Relaxed structures: BaAg2GaGe

One point defect at a time was put into BaAg2GaGe: Ga vacancy; Ag vacancy (4-fold site); Ba vacancy. The perfect cell has 30 atoms. Its lattice was held, and the atoms relaxed.

BaAg2GaGe (P4/nmm), relaxed in PBEsol:
{"group": "P4/nmm", "origin": 2, "cell": {"a": 4.548, "c": 10.784}, "sites": [["Ag", "2a", 0.25, 0.75, 0], ["Ag", "2c", 0.25, 0.25, 0.3723], ["Ba", "2c", 0.25, 0.25, 0.7546], ["Ga", "2b", 0.25, 0.75, 0.5], ["Ge", "2c", 0.25, 0.25, 0.1291]]}

A neutral Ga vacancy in BaAg2GaGe (P4/nmm), 30-atom cell, relaxed in r2SCAN:
{"group": "C222", "cell": {"a": 6.508, "b": 19.525, "c": 10.943}, "sites": [["Ag", "2a", 0, 0, 0], ["Ag", "2b", 0, 0.5, 0], ["Ag", "4g", 0, 0.1588, 0], ["Ag", "4g", 0, 0.3418, 0], ["Ag", "4k", 0.25, 0.25, 0.6473], ["Ag", "8l", 0.2419, 0.4099, 0.385], ["Ba", "4k", 0.25, 0.25, 0.231], ["Ba", "8l", 0.2451, 0.0822, 0.7439], ["Ga", "2c", 0, 0.5, 0.5], ["Ga", "4h", 0, 0.1764, 0.5], ["Ga", "4h", 0, 0.319, 0.5], ["Ge", "4k", 0.25, 0.25, 0.8859], ["Ge", "8l", 0.2495, 0.4205, 0.137]]}

A neutral Ga vacancy in BaAg2GaGe (P4/nmm), 30-atom cell, relaxed in PBEsol:
{"group": "C222", "cell": {"a": 6.433, "b": 19.298, "c": 10.784}, "sites": [["Ag", "2a", 0, 0, 0], ["Ag", "2b", 0, 0.5, 0], ["Ag", "4g", 0, 0.1591, 0], ["Ag", "4g", 0, 0.3414, 0], ["Ag", "4k", 0.25, 0.25, 0.6457], ["Ag", "8l", 0.2454, 0.4114, 0.3836], ["Ba", "4k", 0.25, 0.25, 0.2332], ["Ba", "8l", 0.2454, 0.0822, 0.7436], ["Ga", "2c", 0, 0.5, 0.5], ["Ga", "4h", 0, 0.1751, 0.5], ["Ga", "4h", 0, 0.3216, 0.5], ["Ge", "4k", 0.25, 0.25, 0.8853], ["Ge", "8l", 0.2497, 0.4204, 0.1367]]}

A neutral Ag vacancy (4-fold site) in BaAg2GaGe (P4/nmm), 30-atom cell, relaxed in r2SCAN:
{"group": "C222", "cell": {"a": 6.508, "b": 19.525, "c": 10.943}, "sites": [["Ag", "2b", 0, 0.5, 0], ["Ag", "4g", 0, 0.1713, 0], ["Ag", "4g", 0, 0.323, 0], ["Ag", "4k", 0.25, 0.25, 0.6079], ["Ag", "8l", 0.246, 0.4214, 0.3604], ["Ba", "4k", 0.25, 0.25, 0.2591], ["Ba", "8l", 0.2394, 0.0809, 0.7713], ["Ga", "2c", 0, 0.5, 0.5], ["Ga", "2d", 0, 0, 0.5], ["Ga", "4h", 0, 0.1537, 0.5], ["Ga", "4h", 0, 0.3459, 0.5], ["Ge", "4k", 0.25, 0.25, 0.8576], ["Ge", "8l", 0.2393, 0.4109, 0.1185]]}

A neutral Ag vacancy (4-fold site) in BaAg2GaGe (P4/nmm), 30-atom cell, relaxed in PBEsol:
{"group": "C222", "cell": {"a": 6.433, "b": 19.298, "c": 10.784}, "sites": [["Ag", "2b", 0, 0.5, 0], ["Ag", "4g", 0, 0.1716, 0], ["Ag", "4g", 0, 0.3234, 0], ["Ag", "4k", 0.25, 0.25, 0.6103], ["Ag", "8l", 0.2467, 0.4209, 0.3602], ["Ba", "4k", 0.25, 0.25, 0.2589], ["Ba", "8l", 0.2407, 0.081, 0.7694], ["Ga", "2c", 0, 0.5, 0.5], ["Ga", "2d", 0, 0, 0.5], ["Ga", "4h", 0, 0.1554, 0.5], ["Ga", "4h", 0, 0.3442, 0.5], ["Ge", "4k", 0.25, 0.25, 0.8576], ["Ge", "8l", 0.2419, 0.4115, 0.1179]]}

A neutral Ba vacancy in BaAg2GaGe (P4/nmm), 30-atom cell, relaxed in r2SCAN:
{"group": "Cmm2", "cell": {"a": 6.508, "b": 19.525, "c": 10.943}, "sites": [["Ag", "2a", 0, 0, 0.6438], ["Ag", "2b", 0, 0.5, 0.3614], ["Ag", "4c", 0.25, 0.25, 0.9989], ["Ag", "4e", 0, 0.1637, 0.3743], ["Ag", "4e", 0, 0.3383, 0.6165], ["Ag", "8f", 0.24, 0.0836, 0.0063], ["Ba", "2b", 0, 0.5, 0.7614], ["Ba", "4e", 0, 0.1679, 0.7522], ["Ba", "4e", 0, 0.3348, 0.2483], ["Ga", "4c", 0.25, 0.25, 0.4985], ["Ga", "8f", 0.2339, 0.0743, 0.4944], ["Ge", "2a", 0, 0, 0.8798], ["Ge", "2b", 0, 0.5, 0.1213], ["Ge", "4e", 0, 0.1687, 0.1312], ["Ge", "4e", 0, 0.334, 0.872]]}

A neutral Ba vacancy in BaAg2GaGe (P4/nmm), 30-atom cell, relaxed in PBEsol:
{"group": "Cmm2", "cell": {"a": 6.433, "b": 19.298, "c": 10.784}, "sites": [["Ag", "2a", 0, 0, 0.6375], ["Ag", "2b", 0, 0.5, 0.3622], ["Ag", "4c", 0.25, 0.25, 0.9991], ["Ag", "4e", 0, 0.1643, 0.3731], ["Ag", "4e", 0, 0.3364, 0.6226], ["Ag", "8f", 0.2412, 0.0831, 0.0048], ["Ba", "2b", 0, 0.5, 0.7587], ["Ba", "4e", 0, 0.1675, 0.752], ["Ba", "4e", 0, 0.334, 0.2479], ["Ga", "4c", 0.25, 0.25, 0.4994], ["Ga", "8f", 0.2413, 0.0774, 0.4958], ["Ge", "2a", 0, 0, 0.8763], ["Ge", "2b", 0, 0.5, 0.1224], ["Ge", "4e", 0, 0.1678, 0.1308], ["Ge", "4e", 0, 0.3342, 0.8725]]}
